Relaxed structures: Mg3Cu2In2

In Mg3Cu2In2, a fraction x of the Mg atoms was replaced by Pb. Every composition used one cell of 14 atoms with 6 of these sites, and the atoms and the lattice relaxed.

Mg3Cu2In2 (P2/m), relaxed in PBEsol (GPAW):
{"group": "P2/m", "cell": {"a": 3.15, "b": 3.095, "c": 13.433, "beta": 96.69}, "sites": [["Cu", "2n", 0.444, 0.5, 0.8874], ["In", "2n", 0.3004, 0.5, 0.5996], ["Mg", "1a", 0, 0, 0], ["Mg", "2m", 0.1157, 0, 0.2325]]}

Pb3Cu2In2 (P2/m), relaxed in PBEsol (GPAW):
{"group": "P2/m", "cell": {"a": 3.355, "b": 3.255, "c": 15.012, "beta": 96.3}, "sites": [["Cu", "2n", 0.4408, 0.5, 0.8798], ["In", "2n", 0.2937, 0.5, 0.5881], ["Pb", "1a", 0, 0, 0], ["Pb", "2m", 0.1183, 0, 0.2386]]}
